Relaxed structures: Ti4CoNi3Si4

A uniaxial stress strained Ti4CoNi3Si4 along [010]. Positive strain is tensile. Indices refer to the conventional cell of the ordered crystal (Pm). The atoms and the rest of the lattice relaxed, so that the only stress is the imposed one.

Ti4CoNi3Si4 (Pm), -1.5% uniaxial strain along [010], relaxed in r2SCAN (VASP):
{"group": "Pm", "cell": {"a": 6.156, "b": 3.587, "c": 6.985, "beta": 90.29}, "sites": [["Co", "1a", 0.139, 0, 0.4369], ["Ni", "1a", 0.6412, 0, 0.0621], ["Ni", "1b", 0.3582, 0.5, 0.937], ["Ni", "1b", 0.8571, 0.5, 0.5635], ["Si", "1a", 0.2693, 0, 0.1226], ["Si", "1a", 0.7701, 0, 0.3795], ["Si", "1b", 0.23, 0.5, 0.6166], ["Si", "1b", 0.7322, 0.5, 0.88], ["Ti", "1a", 0.0235, 0, 0.8174], ["Ti", "1a", 0.5218, 0, 0.679], ["Ti", "1b", 0.4762, 0.5, 0.3213], ["Ti", "1b", 0.9814, 0.5, 0.1841]]}

Ti4CoNi3Si4 (Pm), -1.5% uniaxial strain along [010], relaxed in PBEsol (VASP):
{"group": "Pm", "cell": {"a": 6.119, "b": 3.57, "c": 6.972, "beta": 90.28}, "sites": [["Co", "1a", 0.1401, 0, 0.4374], ["Ni", "1a", 0.6416, 0, 0.0616], ["Ni", "1b", 0.3579, 0.5, 0.9375], ["Ni", "1b", 0.8566, 0.5, 0.5629], ["Si", "1a", 0.2682, 0, 0.1234], ["Si", "1a", 0.7695, 0, 0.3784], ["Si", "1b", 0.2308, 0.5, 0.618], ["Si", "1b", 0.733, 0.5, 0.879], ["Ti", "1a", 0.0244, 0, 0.8179], ["Ti", "1a", 0.5228, 0, 0.6786], ["Ti", "1b", 0.475, 0.5, 0.322], ["Ti", "1b", 0.9801, 0.5, 0.1834]]}

Ti4CoNi3Si4 (Pm), -3% uniaxial strain along [010], relaxed in r2SCAN (VASP):
{"group": "Pm", "cell": {"a": 6.187, "b": 3.533, "c": 7.024, "beta": 90.29}, "sites": [["Co", "1a", 0.1386, 0, 0.4353], ["Ni", "1a", 0.6403, 0, 0.0632], ["Ni", "1b", 0.3593, 0.5, 0.9361], ["Ni", "1b", 0.858, 0.5, 0.5645], ["Si", "1a", 0.2692, 0, 0.123], ["Si", "1a", 0.7701, 0, 0.379], ["Si", "1b", 0.2299, 0.5, 0.6174], ["Si", "1b", 0.7322, 0.5, 0.8792], ["Ti", "1a", 0.0248, 0, 0.8193], ["Ti", "1a", 0.523, 0, 0.6774], ["Ti", "1b", 0.4747, 0.5, 0.3234], ["Ti", "1b", 0.9798, 0.5, 0.1821]]}

Ti4CoNi3Si4 (Pm), -3% uniaxial strain along [010], relaxed in PBEsol (VASP):
{"group": "Pm", "cell": {"a": 6.152, "b": 3.516, "c": 7.011, "beta": 90.28}, "sites": [["Co", "1a", 0.1396, 0, 0.4358], ["Ni", "1a", 0.6407, 0, 0.0629], ["Ni", "1b", 0.359, 0.5, 0.9365], ["Ni", "1b", 0.8575, 0.5, 0.564], ["Si", "1a", 0.2682, 0, 0.1238], ["Si", "1a", 0.7694, 0, 0.3779], ["Si", "1b", 0.2308, 0.5, 0.6188], ["Si", "1b", 0.733, 0.5, 0.8782], ["Ti", "1a", 0.0257, 0, 0.8198], ["Ti", "1a", 0.524, 0, 0.6769], ["Ti", "1b", 0.4735, 0.5, 0.3242], ["Ti", "1b", 0.9785, 0.5, 0.1812]]}

Ti4CoNi3Si4 (Pm), -4.5% uniaxial strain along [010], relaxed in r2SCAN (VASP):
{"group": "Pm", "cell": {"a": 6.221, "b": 3.478, "c": 7.068, "beta": 90.29}, "sites": [["Co", "1a", 0.1382, 0, 0.4338], ["Ni", "1a", 0.6395, 0, 0.0645], ["Ni", "1b", 0.3603, 0.5, 0.9351], ["Ni", "1b", 0.8589, 0.5, 0.5656], ["Si", "1a", 0.2691, 0, 0.1233], ["Si", "1a", 0.7701, 0, 0.3784], ["Si", "1b", 0.23, 0.5, 0.6182], ["Si", "1b", 0.7322, 0.5, 0.8785], ["Ti", "1a", 0.0261, 0, 0.8213], ["Ti", "1a", 0.5242, 0, 0.6756], ["Ti", "1b", 0.4732, 0.5, 0.3256], ["Ti", "1b", 0.9782, 0.5, 0.1799]]}

Ti4CoNi3Si4 (Pm), -4.5% uniaxial strain along [010], relaxed in PBEsol (VASP):
{"group": "Pm", "cell": {"a": 6.187, "b": 3.462, "c": 7.054, "beta": 90.28}, "sites": [["Co", "1a", 0.1391, 0, 0.4341], ["Ni", "1a", 0.6399, 0, 0.0643], ["Ni", "1b", 0.36, 0.5, 0.9353], ["Ni", "1b", 0.8584, 0.5, 0.5653], ["Si", "1a", 0.2682, 0, 0.124], ["Si", "1a", 0.7693, 0, 0.3774], ["Si", "1b", 0.2309, 0.5, 0.6195], ["Si", "1b", 0.733, 0.5, 0.8776], ["Ti", "1a", 0.0269, 0, 0.8218], ["Ti", "1a", 0.5252, 0, 0.6752], ["Ti", "1b", 0.4721, 0.5, 0.3263], ["Ti", "1b", 0.9771, 0.5, 0.1792]]}

Ti4CoNi3Si4 (Pm), -4.5% uniaxial strain along [010], other dimensions held, relaxed in r2SCAN (VASP):
{"group": "Pm", "cell": {"a": 6.128, "b": 3.478, "c": 6.951, "beta": 90.29}, "sites": [["Co", "1a", 0.1388, 0, 0.4351], ["Ni", "1a", 0.6403, 0, 0.0635], ["Ni", "1b", 0.3594, 0.5, 0.936], ["Ni", "1b", 0.8579, 0.5, 0.5647], ["Si", "1a", 0.269, 0, 0.1235], ["Si", "1a", 0.7698, 0, 0.3782], ["Si", "1b", 0.2302, 0.5, 0.6185], ["Si", "1b", 0.7324, 0.5, 0.8784], ["Ti", "1a", 0.0253, 0, 0.8204], ["Ti", "1a", 0.5235, 0, 0.6765], ["Ti", "1b", 0.4743, 0.5, 0.3244], ["Ti", "1b", 0.979, 0.5, 0.1807]]}

Ti4CoNi3Si4 (Pm), -4.5% uniaxial strain along [010], other dimensions held, relaxed in PBEsol (VASP):
{"group": "Pm", "cell": {"a": 6.089, "b": 3.462, "c": 6.936, "beta": 90.28}, "sites": [["Co", "1a", 0.1398, 0, 0.4356], ["Ni", "1a", 0.6407, 0, 0.0631], ["Ni", "1b", 0.3591, 0.5, 0.9363], ["Ni", "1b", 0.8575, 0.5, 0.5642], ["Si", "1a", 0.2679, 0, 0.1243], ["Si", "1a", 0.769, 0, 0.3771], ["Si", "1b", 0.2312, 0.5, 0.6198], ["Si", "1b", 0.7332, 0.5, 0.8775], ["Ti", "1a", 0.0262, 0, 0.8209], ["Ti", "1a", 0.5246, 0, 0.6761], ["Ti", "1b", 0.4731, 0.5, 0.3251], ["Ti", "1b", 0.9777, 0.5, 0.18]]}
